Relaxed structures: CoNi

Hydrostatic pressure was applied to CoNi. The atoms and the lattice relaxed at each pressure.

CoNi (Pmma), spin-polarized, relaxed in PBEsol (VASP):
{"group": "Pmma", "cell": {"a": 3.975, "b": 2.435, "c": 4.289}, "sites": [["Co", "2e", 0.25, 0, 0.8393], ["Ni", "2f", 0.25, 0.5, 0.3381]]}

CoNi (Pmma), spin-polarized, relaxed in LDA (our DFT code):
{"group": "Pmma", "cell": {"a": 3.932, "b": 2.411, "c": 4.239}, "sites": [["Co", "2e", 0.25, 0, 0.8386], ["Ni", "2f", 0.25, 0.5, 0.3377]]}

CoNi (Pmma), spin-polarized, relaxed in r2SCAN (our DFT code):
{"group": "Pmma", "cell": {"a": 4.007, "b": 2.436, "c": 4.354}, "sites": [["Co", "2e", 0.25, 0, 0.8412], ["Ni", "2f", 0.25, 0.5, 0.3414]]}

CoNi (Pmma), at 5 GPa, spin-polarized, relaxed in PBEsol (VASP) (doubtful):
{"group": "Pmma", "cell": {"a": 3.949, "b": 2.419, "c": 4.258}, "sites": [["Co", "2e", 0.25, 0, 0.8391], ["Ni", "2f", 0.25, 0.5, 0.3381]]}

CoNi (Pmma), at 5 GPa, spin-polarized, relaxed in LDA (our DFT code) (doubtful):
{"group": "Pmma", "cell": {"a": 3.909, "b": 2.396, "c": 4.213}, "sites": [["Co", "2e", 0.25, 0, 0.8384], ["Ni", "2f", 0.25, 0.5, 0.3377]]}

CoNi (Pmma), at 5 GPa, spin-polarized, relaxed in r2SCAN (our DFT code) (doubtful):
{"group": "Pmma", "cell": {"a": 3.98, "b": 2.42, "c": 4.321}, "sites": [["Co", "2e", 0.25, 0, 0.8411], ["Ni", "2f", 0.25, 0.5, 0.3413]]}

CoNi (Pmma), at 10 GPa, spin-polarized, relaxed in PBEsol (VASP):
{"group": "Pmma", "cell": {"a": 3.925, "b": 2.404, "c": 4.231}, "sites": [["Co", "2e", 0.25, 0, 0.839], ["Ni", "2f", 0.25, 0.5, 0.3381]]}

CoNi (Pmma), at 10 GPa, spin-polarized, relaxed in LDA (our DFT code):
{"group": "Pmma", "cell": {"a": 3.888, "b": 2.382, "c": 4.189}, "sites": [["Co", "2e", 0.25, 0, 0.8384], ["Ni", "2f", 0.25, 0.5, 0.3377]]}

CoNi (Pmma), at 10 GPa, spin-polarized, relaxed in r2SCAN (our DFT code):
{"group": "Pmma", "cell": {"a": 3.956, "b": 2.405, "c": 4.291}, "sites": [["Co", "2e", 0.25, 0, 0.8409], ["Ni", "2f", 0.25, 0.5, 0.3412]]}

CoNi (Pmma), at 20 GPa, spin-polarized, relaxed in LDA (our DFT code) (doubtful):
{"group": "Pmma", "cell": {"a": 3.85, "b": 2.358, "c": 4.147}, "sites": [["Co", "2e", 0.25, 0, 0.8382], ["Ni", "2f", 0.25, 0.5, 0.3377]]}
